Relaxed structures: Al3PSb2

In Al3PSb2, every P atom was replaced by N or As. Each began in the structure of Al3PSb2, and the atoms and the lattice relaxed within its symmetry.

Al3PSb2 (I-4m2), relaxed in PW91 (SIESTA):
{"group": "I-4m2", "cell": {"a": 4.25, "c": 18.039}, "sites": [["Al", "2a", 0, 0, 0], ["Al", "4e", 0, 0, 0.3212], ["P", "2d", 0, 0.5, 0.75], ["Sb", "4f", 0, 0.5, 0.0893]]}

Al3NSb2 (I-4m2), relaxed in PBEsol (Quantum ESPRESSO):
{"group": "I-4m2", "cell": {"a": 3.94, "c": 16.094}, "sites": [["Al", "2a", 0, 0, 0], ["Al", "4e", 0, 0, 0.2896], ["N", "2d", 0, 0.5, 0.75], ["Sb", "4f", 0, 0.5, 0.1035]]}

Al3NSb2 (I-4m2), relaxed in PW91 (SIESTA):
{"group": "I-4m2", "cell": {"a": 3.998, "c": 16.496}, "sites": [["Al", "2a", 0, 0, 0], ["Al", "4e", 0, 0, 0.2934], ["N", "2d", 0, 0.5, 0.75], ["Sb", "4f", 0, 0.5, 0.1021]]}

Al3AsSb2 (I-4m2), relaxed in PW91 (SIESTA):
{"group": "I-4m2", "cell": {"a": 4.307, "c": 18.262}, "sites": [["Al", "2a", 0, 0, 0], ["Al", "4e", 0, 0, 0.3253], ["As", "2d", 0, 0.5, 0.75], ["Sb", "4f", 0, 0.5, 0.0874]]}

Al3AsSb2 (I-4m2), held on the lattice of Al3PSb2, relaxed in PBEsol (Quantum ESPRESSO):
{"group": "I-4m2", "cell": {"a": 4.188, "c": 17.737}, "sites": [["Al", "2a", 0, 0, 0], ["Al", "4e", 0, 0, 0.3248], ["As", "2d", 0, 0.5, 0.75], ["Sb", "4f", 0, 0.5, 0.0876]]}

Al3AsSb2 (I-4m2), held on the lattice of Al3PSb2, relaxed in PBE (VASP):
{"group": "I-4m2", "cell": {"a": 4.232, "c": 17.95}, "sites": [["Al", "2a", 0, 0, 0], ["Al", "4e", 0, 0, 0.3247], ["As", "2d", 0, 0.5, 0.75], ["Sb", "4f", 0, 0.5, 0.0876]]}

Al3AsSb2 (I-4m2), held on the lattice of Al3PSb2, relaxed in PW91 (SIESTA):
{"group": "I-4m2", "cell": {"a": 4.251, "c": 18.028}, "sites": [["Al", "2a", 0, 0, 0], ["Al", "4e", 0, 0, 0.3251], ["As", "2d", 0, 0.5, 0.75], ["Sb", "4f", 0, 0.5, 0.0875]]}
